Crystal record: Rh3Al4 (R-3m)

The starting structure is a calculated one from the Alexandria database (agm005534355).

Method
The geometry is from r2SCAN (our DFT code, 500 eV cutoff) under symmetry constraints. Single-point runs followed with the hybrid HSE12+SOC (our DFT code). Values from PBEsol (our DFT code) and the machine-learned potential MACE-MPA-0 follow a separate relaxation.

Computing times, on virtual CPUs of a shared AMD EPYC server
Method | k-points | One run
r2SCAN (our DFT code) | 10×10×10 | 62 s on 1 CPU
r2SCAN (VASP) | 10×10×10 | not given
PBEsol (our DFT code) | 10×10×10 | 38 s on 1 CPU
SCAN+rVV10 (VASP) | 10×10×10 | not given
r2SCAN (our DFT code, second run) | 10×10×10 | 40 s on 1 CPU
HSE06 (our DFT code) | 10×10×10 | 88 s on 12 CPUs
HSE12+SOC (our DFT code) | 10×10×10 | 7.9 min on 16 CPUs
MACE-MPA-0 | n/a | under 1 s on 1 CPU
One run is the wall time to compute the 7-atom cell from scratch, at fixed geometry with those k-points, plus any analysis of its bands, orbitals and charges, which differs between methods.

HSE12+SOC tends to make a metal's bands too wide and its moments too large, so a GGA is often nearer to measurement. HSE12 is a refit of the screened hybrid HSE06, with more exact exchange. The density of states is a broadened average over interpolated bands, and can be 20% or more from the value at the Fermi level itself.

Structure
{"space_group": "R-3m (No. 166, hexagonal axes)", "abc_angstrom": [4.187, 4.187, 20.208], "angles": [90, 90, 120], "sites": [["Al", "6c", 0, 0, 0.129], ["Al", "6c", 0, 0, 0.3814], ["Rh", "3a", 0, 0, 0], ["Rh", "6c", 0, 0, 0.2526]]}

Properties
Property | r2SCAN | PBEsol | HSE12+SOC | MACE-MPA-0
Formation energy (eV/atom) | −0.982 | −0.908 | n/a | −0.932
Volume per atom (Å³) | 14.61 | 14.52 | n/a | 14.98
Bulk modulus (GPa) | n/a | 171 | n/a | 159
Density of states at E_F (states/eV per atom) | 0.45 | 0.47 | 0.38 | n/a
Shear modulus (GPa) | n/a | 73 | n/a | 82
Debye temperature from elasticity (K) | n/a | 448 | n/a | 476
Highest phonon at Γ (cm⁻¹) | n/a | 351 | n/a | 325

It has no band gap in r2SCAN. It has none in HSE06 or HSE12+SOC either.

Stability
At 0 K, PBEsol finds no imaginary vibration at the zone centre.